Relaxed structures: BeZn2Te3

In BeZn2Te3, a fraction x of the Te atoms was replaced by Se. Every composition used one cell of 12 atoms with 6 of these sites, and the atoms and the lattice relaxed.

BeZn2Te3 (P3m1), relaxed in HSE06:
{"group": "P3m1", "cell": {"a": 4.224, "c": 10.389}, "sites": [["Be", "1a", 0, 0, 0.4994], ["Te", "1a", 0, 0, 0.2651], ["Te", "1b", "1/3", "2/3", 0.5698], ["Te", "1c", "2/3", "1/3", 0.9181], ["Zn", "1b", "1/3", "2/3", 0.8252], ["Zn", "1c", "2/3", "1/3", 0.1725]]}

BeZn2Te3 (started in P3m1), relaxed in PBEsol:
{"group": "Cm", "cell": {"a": 7.242, "b": 4.185, "c": 10.27, "beta": 90.03}, "sites": [["Be", "2a", 0.4999, 0.5, 0.4998], ["Te", "2a", 0.0001, 0, 0.736], ["Te", "2a", 0.1667, 0.5, 0.0821], ["Te", "2a", 0.3333, 0, 0.4296], ["Zn", "2a", 0.1666, 0.5, 0.828], ["Zn", "2a", 0.3333, 0, 0.1744]]}

BeZn2Te3 (started in P3m1), relaxed in PBE0+SOC:
{"group": "Cm", "cell": {"a": 7.315, "b": 4.222, "c": 10.384, "beta": 90.01}, "sites": [["Be", "2a", 0.5, 0.5, 0.5006], ["Te", "2a", 0.1666, 0.5, 0.4301], ["Te", "2a", 0.3333, 0, 0.0819], ["Te", "2a", 0.5, 0.5, 0.7351], ["Zn", "2a", 0.1667, 0.5, 0.1748], ["Zn", "2a", 0.3333, 0, 0.8275]]}

BeZn2Te2Se (Cm), relaxed in r2SCAN:
{"group": "Cm", "cell": {"a": 21.409, "b": 4.119, "c": 7.115, "beta": 109.33}, "sites": [["Be", "2a", 0.2464, 0, 0.228], ["Be", "2a", 0.2474, 0.5, 0.7631], ["Se", "2a", 0.0439, 0, 0.3803], ["Se", "2a", 0.2135, 0, 0.879], ["Te", "2a", 0.0416, 0.5, 0.8727], ["Te", "2a", 0.2127, 0.5, 0.3798], ["Te", "2a", 0.3676, 0.5, 0.8751], ["Te", "2a", 0.368, 0, 0.3607], ["Zn", "2a", 0.0829, 0.5, 0.2613], ["Zn", "2a", 0.0908, 0, 0.747], ["Zn", "2a", 0.4122, 0, 0.7426], ["Zn", "2a", 0.423, 0.5, 0.2604]]}

BeZn2Te2Se (Cm), relaxed in PBE0+SOC:
{"group": "Cm", "cell": {"a": 21.48, "b": 4.12, "c": 7.126, "beta": 109.34}, "sites": [["Be", "2a", 0.2525, 0, 0.2371], ["Be", "2a", 0.2535, 0.5, 0.7717], ["Se", "2a", 0.2859, 0.5, 0.1203], ["Se", "2a", 0.4561, 0.5, 0.6197], ["Te", "2a", 0.1328, 0.5, 0.6402], ["Te", "2a", 0.1332, 0, 0.1255], ["Te", "2a", 0.2868, 0, 0.6199], ["Te", "2a", 0.4585, 0, 0.1274], ["Zn", "2a", 0.0772, 0, 0.7396], ["Zn", "2a", 0.0881, 0.5, 0.2578], ["Zn", "2a", 0.4087, 0.5, 0.2524], ["Zn", "2a", 0.4166, 0, 0.7384]]}

BeZn2TeSe2 (Cm), relaxed in PBEsol:
{"group": "Cm", "cell": {"a": 20.67, "b": 3.98, "c": 6.88, "beta": 109.37}, "sites": [["Be", "2a", 0.2463, 0.5, 0.7605], ["Be", "2a", 0.2534, 0, 0.2394], ["Se", "2a", 0.0413, 0, 0.3817], ["Se", "2a", 0.0417, 0.5, 0.8693], ["Se", "2a", 0.2145, 0, 0.8842], ["Se", "2a", 0.3681, 0, 0.363], ["Te", "2a", 0.2132, 0.5, 0.3776], ["Te", "2a", 0.3692, 0.5, 0.8722], ["Zn", "2a", 0.0794, 0.5, 0.2443], ["Zn", "2a", 0.0885, 0, 0.759], ["Zn", "2a", 0.4171, 0, 0.7326], ["Zn", "2a", 0.4173, 0.5, 0.2663]]}

BeZn2TeSe2 (Cm), relaxed in r2SCAN:
{"group": "Cm", "cell": {"a": 20.811, "b": 4.008, "c": 6.928, "beta": 109.37}, "sites": [["Be", "2a", 0.2463, 0.5, 0.7603], ["Be", "2a", 0.2534, 0, 0.2394], ["Se", "2a", 0.1316, 0.5, 0.6363], ["Se", "2a", 0.2859, 0.5, 0.116], ["Se", "2a", 0.4582, 0, 0.1306], ["Se", "2a", 0.4589, 0.5, 0.6186], ["Te", "2a", 0.1305, 0, 0.1277], ["Te", "2a", 0.2872, 0, 0.6229], ["Zn", "2a", 0.0827, 0.5, 0.267], ["Zn", "2a", 0.0829, 0, 0.734], ["Zn", "2a", 0.4117, 0.5, 0.2416], ["Zn", "2a", 0.4208, 0, 0.7558]]}

BeZn2TeSe2 (Cm), relaxed in PBE0+SOC:
{"group": "Cm", "cell": {"a": 20.88, "b": 4.012, "c": 6.943, "beta": 109.39}, "sites": [["Be", "2a", 0.2464, 0.5, 0.7602], ["Be", "2a", 0.2532, 0, 0.2396], ["Se", "2a", 0.1323, 0.5, 0.637], ["Se", "2a", 0.2853, 0.5, 0.1155], ["Se", "2a", 0.4583, 0, 0.1305], ["Se", "2a", 0.459, 0.5, 0.6187], ["Te", "2a", 0.1312, 0, 0.1283], ["Te", "2a", 0.2866, 0, 0.6223], ["Zn", "2a", 0.083, 0.5, 0.2671], ["Zn", "2a", 0.0831, 0, 0.7343], ["Zn", "2a", 0.4113, 0.5, 0.2412], ["Zn", "2a", 0.4204, 0, 0.7553]]}

Be2Zn4TeSe5 (Cm), relaxed in PBEsol:
{"group": "Cm", "cell": {"a": 20.457, "b": 3.926, "c": 6.789, "beta": 109.32}, "sites": [["Be", "2a", 0.2504, 0.5, 0.7485], ["Be", "2a", 0.2563, 0, 0.2577], ["Se", "2a", 0.1343, 0.5, 0.6354], ["Se", "2a", 0.2857, 0.5, 0.1173], ["Se", "2a", 0.2865, 0, 0.6212], ["Se", "2a", 0.4562, 0, 0.1253], ["Se", "2a", 0.4582, 0.5, 0.6214], ["Te", "2a", 0.1326, 0, 0.1328], ["Zn", "2a", 0.0807, 0.5, 0.2636], ["Zn", "2a", 0.0841, 0, 0.7364], ["Zn", "2a", 0.4112, 0.5, 0.2437], ["Zn", "2a", 0.4138, 0, 0.7468]]}

Be2Zn4TeSe5 (Cm), relaxed in r2SCAN:
{"group": "Cm", "cell": {"a": 20.586, "b": 3.952, "c": 6.835, "beta": 109.33}, "sites": [["Be", "2a", 0.2441, 0.5, 0.7425], ["Be", "2a", 0.25, 0, 0.2519], ["Se", "2a", 0.0418, 0, 0.3785], ["Se", "2a", 0.0438, 0.5, 0.8747], ["Se", "2a", 0.2132, 0.5, 0.3785], ["Se", "2a", 0.2138, 0, 0.8821], ["Se", "2a", 0.366, 0, 0.3652], ["Te", "2a", 0.3678, 0.5, 0.8676], ["Zn", "2a", 0.086, 0.5, 0.253], ["Zn", "2a", 0.0885, 0, 0.756], ["Zn", "2a", 0.4158, 0.5, 0.2634], ["Zn", "2a", 0.4192, 0, 0.7367]]}

Be2Zn4TeSe5 (Cm), relaxed in PBE0+SOC:
{"group": "Cm", "cell": {"a": 20.66, "b": 3.957, "c": 6.849, "beta": 109.33}, "sites": [["Be", "2a", 0.2442, 0.5, 0.7426], ["Be", "2a", 0.2501, 0, 0.252], ["Se", "2a", 0.0417, 0, 0.3783], ["Se", "2a", 0.0437, 0.5, 0.8747], ["Se", "2a", 0.2138, 0.5, 0.3791], ["Se", "2a", 0.2143, 0, 0.8824], ["Se", "2a", 0.3653, 0, 0.3645], ["Te", "2a", 0.3671, 0.5, 0.8669], ["Zn", "2a", 0.0864, 0.5, 0.2534], ["Zn", "2a", 0.0889, 0, 0.7562], ["Zn", "2a", 0.4155, 0.5, 0.2631], ["Zn", "2a", 0.419, 0, 0.7366]]}

BeZn2Se3 (P3m1), relaxed in HSE06:
{"group": "P3m1", "cell": {"a": 3.902, "c": 9.605}, "sites": [["Be", "1b", "1/3", "2/3", 0.4985], ["Se", "1a", 0, 0, 0.9187], ["Se", "1b", "1/3", "2/3", 0.2678], ["Se", "1c", "2/3", "1/3", 0.5676], ["Zn", "1a", 0, 0, 0.1737], ["Zn", "1c", "2/3", "1/3", 0.8236]]}

BeZn2Se3 (started in P3m1), relaxed in PBEsol:
{"group": "Cm", "cell": {"a": 6.696, "b": 3.869, "c": 9.507, "beta": 90.02}, "sites": [["Be", "2a", 0, 0, 0.4995], ["Se", "2a", 0.1667, 0.5, 0.568], ["Se", "2a", 0.3333, 0, 0.9185], ["Se", "2a", 0.5, 0.5, 0.2669], ["Zn", "2a", 0.1667, 0.5, 0.824], ["Zn", "2a", 0.3333, 0, 0.1731]]}

BeZn2Se3 (P3m1), relaxed in PBE0+SOC:
{"group": "P3m1", "cell": {"a": 3.899, "c": 9.599}, "sites": [["Be", "1a", 0, 0, 0.5014], ["Se", "1a", 0, 0, 0.7323], ["Se", "1b", "1/3", "2/3", 0.0813], ["Se", "1c", "2/3", "1/3", 0.4323], ["Zn", "1b", "1/3", "2/3", 0.8264], ["Zn", "1c", "2/3", "1/3", 0.1763]]}
